Relaxed structures: NdPt5

A uniaxial stress strained NdPt5 along [0001]. Positive strain is tensile. The atoms and the rest of the lattice relaxed, so that the only stress is the imposed one.

NdPt5 (P6/mmm), spin-polarized, relaxed in PBE (VASP):
{"group": "P6/mmm", "cell": {"a": 5.415, "c": 4.432}, "sites": [["Nd", "1a", 0, 0, 0], ["Pt", "2c", "1/3", "2/3", 0], ["Pt", "3g", 0, 0.5, 0.5]]}

NdPt5 (P6/mmm), -1% uniaxial strain along [0001], spin-polarized, relaxed in PBE (VASP):
{"group": "P6/mmm", "cell": {"a": 5.432, "c": 4.388}, "sites": [["Nd", "1a", 0, 0, 0], ["Pt", "2c", "1/3", "2/3", 0], ["Pt", "3g", 0, 0.5, 0.5]]}

NdPt5 (P6/mmm), +1% uniaxial strain along [0001], spin-polarized, relaxed in PBE (VASP):
{"group": "P6/mmm", "cell": {"a": 5.399, "c": 4.477}, "sites": [["Nd", "1a", 0, 0, 0], ["Pt", "2c", "1/3", "2/3", 0], ["Pt", "3g", 0, 0.5, 0.5]]}

NdPt5 (P6/mmm), +2% uniaxial strain along [0001], spin-polarized, relaxed in PBE (VASP):
{"group": "P6/mmm", "cell": {"a": 5.384, "c": 4.521}, "sites": [["Nd", "1a", 0, 0, 0], ["Pt", "2c", "1/3", "2/3", 0], ["Pt", "3g", 0, 0.5, 0.5]]}

NdPt5 (P6/mmm), +2% uniaxial strain along [0001], other dimensions held, spin-polarized, relaxed in PBE (VASP):
{"group": "P6/mmm", "cell": {"a": 5.415, "c": 4.521}, "sites": [["Nd", "1a", 0, 0, 0], ["Pt", "2c", "1/3", "2/3", 0], ["Pt", "3g", 0, 0.5, 0.5]]}
